Relaxed structures: WNi3

The crystal structure of WNi3 was changed from I4/mmm to Pm-3n or P63/mmc. The composition was held, and the atoms and the lattice relaxed within each structure's symmetry.

WNi3 (I4/mmm), relaxed in AM05 (Quantum ESPRESSO):
{"group": "I4/mmm", "cell": {"a": 3.537, "c": 7.313}, "sites": [["Ni", "2b", 0, 0, 0.5], ["Ni", "4d", 0, 0.5, 0.25], ["W", "2a", 0, 0, 0]]}

WNi3 (I4/mmm), relaxed in optPBE-vdW (VASP):
{"group": "I4/mmm", "cell": {"a": 3.596, "c": 7.452}, "sites": [["Ni", "2b", 0, 0, 0.5], ["Ni", "4d", 0, 0.5, 0.25], ["W", "2a", 0, 0, 0]]}

WNi3 (P63/mmc), relaxed in optPBE-vdW (VASP):
{"group": "P6_3/mmc", "cell": {"a": 5.104, "c": 4.289}, "sites": [["Ni", "6h", 0.1679, 0.3359, 0.25], ["W", "2d", "1/3", "2/3", 0.75]]}
